Computed properties of MgCuInSn (P3m1)

This crystal was built from MgPdInSn (P3m1) by replacing Pd by Cu.

How was it computed?
Our DFT code relaxed the cell in r2SCAN, with our DFT code's soft PAW datasets, plane waves to 500 eV, Gaussian smearing of 0.1 eV. A copy was also relaxed with the hybrid HSE06 (our DFT code).

Computing times, on virtual CPUs of a shared AMD EPYC server
Method | k-points | One run
r2SCAN (our DFT code) | 10×10×7 | 57 s on 1 CPU
r2SCAN+SOC (our DFT code) | 10×10×7 | 1.9 min on 1 CPU
HSE06 (our DFT code) | 8×8×6 | 46 s on 4 CPUs
One run is the wall time to compute the 4-atom cell from scratch, at fixed geometry with those k-points, plus any analysis of its bands, orbitals and charges, which differs between methods.

The plasma energy is the unscreened one, from the bands' slopes on the Fermi surface, which was sampled on a fine grid of its own, and not on the k-mesh. It is not the plasmon's energy, which is shifted by transitions between bands. Among metals that have been measured, Drude fits to optical data mostly come within 10% of such values for simple and noble metals. They are up to about 40% lower for transition metals and their compounds, and lower still for strongly correlated ones. The mean over directions is a root mean square. The resistivity is only the part that phonons cause in a perfect, ordered crystal, by the Boltzmann equation with harmonic phonons and no thermal expansion. In tests, half of 74 compounds measured 1.1 to 2 times r2SCAN's value, or 1.2 to 2.1 times PBEsol's, in part from their defects. A quarter measured more, carbides often several times as much, and a few about a third less than was computed. The mean over directions is the inverse of the mean conductivity, and is near a polycrystal's value. HSE06 tends to make a metal's bands too wide and its moments too large, so a GGA is often nearer to measurement.

Where are the atoms?
The crystal is trigonal, P3m1 (No. 156), with a = 4.412 Å, c = 5.213 Å. Its sites are Mg 1a (0, 0, 0.999); Cu 1b (1/3, 2/3, 0.157); In 1b (1/3, 2/3, 0.660); Sn 1c (2/3, 1/3, 0.338).

What is known of its stability?
At 0 K, r2SCAN finds no imaginary vibration in a supercell of 128 atoms.

What does the calculation predict?
Property | r2SCAN | HSE06
Formation energy (eV/atom) | −0.060 | −0.064
Volume per atom (Å³) | 21.97 | 22.26
Resistivity from phonons at 300 K (mean over directions), in μΩ cm | 14.6 | n/a
Drude plasma energy (mean over directions), in eV | 5.48 | n/a

It has no band gap in r2SCAN. It has none in HSE06 either. Local-orbital PBEsol in the program CP2K has no result, as it failed a test of convergence. OFR2 in the program VASP has no result, as it failed a test of convergence.